MgHg3S3Se (R3m)

MgHg3S3Se was built from MgZn3S3Se (R3m; itself made from ZnS by substitution) by replacing Zn by Hg.

How was it computed?
The geometry is from PBE (VASP, 450 eV cutoff) under symmetry constraints. Values from the machine-learned potential PET-OMat-S follow a separate relaxation.

Computing times, on virtual CPUs of a shared server
Method | k-points | One run
PBE (VASP) | 7×7×7 | 4.2 min on 1 CPU
PET-OMat-S | n/a | under 1 s on 1 CPU
One run is the wall time to compute the 8-atom cell from scratch, at fixed geometry with those k-points, plus any analysis of its bands, orbitals and charges, which differs between methods.

The formation energy's elemental references include the S8 molecule.

Where are the atoms?
data_MgHg3S3Se
_symmetry_space_group_name_H-M 'R3m'
_symmetry_Int_Tables_number 160
_cell_length_a 4.243
_cell_length_b 4.243
_cell_length_c 41.363
_cell_angle_alpha 90
_cell_angle_beta 90
_cell_angle_gamma 120
loop_
_atom_site_label
_atom_site_fract_x
_atom_site_fract_y
_atom_site_fract_z
Mg1 0 0 0
S1 0 0 0.3486
S2 0 0 0.5235
S3 0 0 0.9403
Hg1 0 0 0.5864
Hg2 0 0 0.4112
Hg3 0 0 0.1695
Se1 0 0 0.1038

Mg has 4 S at 2.47 to 2.53 Å.

What does the calculation predict?
Property | Method and value
Formation energy (eV/atom) | PBE gives −0.449, PET-OMat-S gives −0.451
Volume per atom (Å³) | PBE gives 26.87, PET-OMat-S gives 26.86
Bulk modulus (GPa) | PET-OMat-S gives 48

It has no band gap in PBE.

What is known of its stability?
At 0 K, PET-OMat-S finds no imaginary vibration in a supercell of 32 atoms.